Relaxed structures: Ag7Zn2Ga2

Films of Ag7Zn2Ga2 with (010) faces were cut to different thicknesses. Each has the bulk's composition, and bare surfaces. Indices refer to the conventional cell of the ordered crystal (Imm2). The in-plane lattice was held at the bulk's, and all atoms relaxed.

Ag7Zn2Ga2 (Imm2), relaxed in PBEsol:
{"group": "Imm2", "cell": {"a": 4.315, "b": 11.711, "c": 7.059}, "sites": [["Ag", "2a", 0, 0, 0.0011], ["Ag", "4d", 0, 0.1407, 0.6768], ["Ag", "4d", 0, 0.3437, 0.4574], ["Ag", "4d", 0, 0.3634, 0.872], ["Ga", "4d", 0, 0.2051, 0.1635], ["Zn", "2a", 0, 0, 0.3784], ["Zn", "2b", 0, 0.5, 0.1808]]}

The (010) surface of Ag7Zn2Ga2 (Imm2), 5.9 Å film, relaxed in r2SCAN:
11
Lattice="4.3586 0 0 0 7.1351 0 0 0 17.8018" pbc="T T F"
Ga 2.179 4.844 6.695
Ag 0 3.291 7.055
Ag 2.179 1.154 7.223
Ag 0 6.299 7.209
Zn 0 1.303 8.901
Ag 2.179 3.387 8.901
Zn 2.179 6.228 8.901
Ag 2.179 1.154 10.579
Ag 0 6.299 10.593
Ag 0 3.291 10.746
Ga 2.179 4.844 11.106

The (010) surface of Ag7Zn2Ga2 (Imm2), 5.9 Å film, relaxed in PBEsol:
11
Lattice="4.3148 0 0 0 7.0581 0 0 0 17.8018" pbc="T T F"
Ga 2.157 4.784 6.689
Ag 0 3.261 7.075
Ag 2.157 1.146 7.23
Ag 0 6.222 7.232
Zn 0 1.294 8.901
Ag 2.157 3.357 8.901
Zn 2.157 6.163 8.901
Ag 2.157 1.146 10.572
Ag 0 6.222 10.57
Ag 0 3.261 10.726
Ga 2.157 4.784 11.113

The (010) surface of Ag7Zn2Ga2 (Imm2), 11.7 Å film, relaxed in r2SCAN:
22
Lattice="4.3586 0 0 0 7.1351 0 0 0 23.6568" pbc="T T F"
Ga 2.179 4.873 6.629
Ag 0 3.336 6.998
Ag 2.179 1.167 7.151
Ag 0 6.244 7.22
Zn 0 1.293 8.776
Ag 2.179 3.386 8.839
Zn 2.179 6.301 8.897
Ag 0 6.285 10.492
Ag 2.179 1.214 10.654
Ag 0 3.223 10.658
Ga 2.179 4.772 11.139
Ga 0 1.205 12.518
Ag 0 4.781 13.003
Ag 2.179 6.791 12.999
Ag 2.179 2.717 13.165
Zn 0 2.734 14.76
Ag 0 6.954 14.818
Zn 2.179 4.86 14.881
Ag 2.179 2.676 16.436
Ag 0 4.735 16.506
Ag 2.179 6.903 16.659
Ga 0 1.305 17.028

The (010) surface of Ag7Zn2Ga2 (Imm2), 11.7 Å film, relaxed in PBEsol:
22
Lattice="4.3148 0 0 0 7.0581 0 0 0 23.6568" pbc="T T F"
Ga 2.157 4.816 6.645
Ag 0 3.304 7.047
Ag 2.157 1.163 7.201
Ag 0 6.179 7.261
Zn 0 1.286 8.81
Ag 2.157 3.375 8.873
Zn 2.157 6.218 8.922
Ag 0 6.193 10.496
Ag 2.157 1.2 10.649
Ag 0 3.202 10.666
Ga 2.157 4.704 11.198
Ga 0 1.175 12.459
Ag 0 4.729 13.008
Ag 2.157 6.732 12.991
Ag 2.157 2.664 13.161
Zn 0 2.689 14.735
Zn 2.157 4.815 14.847
Ag 0 6.904 14.784
Ag 2.157 2.65 16.396
Ag 0 4.692 16.456
Ag 2.157 6.833 16.61
Ga 0 1.287 17.011

The (010) surface of Ag7Zn2Ga2 (Imm2), 17.6 Å film, relaxed in r2SCAN:
33
Lattice="4.3586 0 0 0 7.1351 0 0 0 29.5118" pbc="T T F"
Ga 2.179 4.89 6.582
Ag 0 3.34 6.93
Ag 2.179 1.174 7.095
Ag 0 6.264 7.162
Zn 0 1.308 8.728
Ag 2.179 3.4 8.78
Zn 2.179 6.313 8.862
Ag 0 6.309 10.463
Ag 2.179 1.235 10.606
Ag 0 3.231 10.606
Ga 2.179 4.751 11.099
Ga 0 1.211 12.435
Ag 2.179 6.787 12.934
Ag 0 4.774 12.974
Ag 2.179 2.665 13.153
Zn 0 2.725 14.756
Zn 2.179 4.829 14.756
Ag 0 6.99 14.756
Ag 2.179 2.665 16.359
Ag 0 4.774 16.538
Ag 2.179 6.787 16.578
Ga 0 1.211 17.077
Ga 2.179 4.751 18.413
Ag 2.179 1.235 18.906
Ag 0 3.231 18.906
Ag 0 6.309 19.049
Zn 2.179 6.313 20.65
Ag 2.179 3.4 20.732
Zn 0 1.308 20.783
Ag 2.179 1.174 22.417
Ag 0 6.264 22.35
Ag 0 3.34 22.582
Ga 2.179 4.89 22.929

The (010) surface of Ag7Zn2Ga2 (Imm2), 17.6 Å film, relaxed in PBEsol:
33
Lattice="4.3148 0 0 0 7.0581 0 0 0 29.5118" pbc="T T F"
Ga 2.157 4.836 6.639
Ag 0 3.311 7.018
Ag 2.157 1.177 7.179
Ag 0 6.204 7.229
Zn 0 1.302 8.796
Ag 2.157 3.389 8.853
Zn 2.157 6.233 8.911
Ag 0 6.207 10.487
Ag 2.157 1.218 10.63
Ag 0 3.207 10.657
Ga 2.157 4.684 11.193
Ga 0 1.173 12.409
Ag 0 4.731 13.015
Ag 2.157 6.725 12.956
Ag 2.157 2.621 13.169
Zn 0 2.681 14.756
Zn 2.157 4.779 14.756
Ag 0 6.954 14.756
Ag 2.157 2.621 16.343
Ag 0 4.731 16.497
Ag 2.157 6.725 16.556
Ga 0 1.173 17.103
Ga 2.157 4.684 18.319
Ag 2.157 1.218 18.882
Ag 0 3.207 18.855
Ag 0 6.207 19.024
Zn 2.157 6.233 20.6
Zn 0 1.302 20.716
Ag 2.157 3.389 20.658
Ag 2.157 1.177 22.333
Ag 0 6.204 22.282
Ag 0 3.311 22.494
Ga 2.157 4.836 22.873
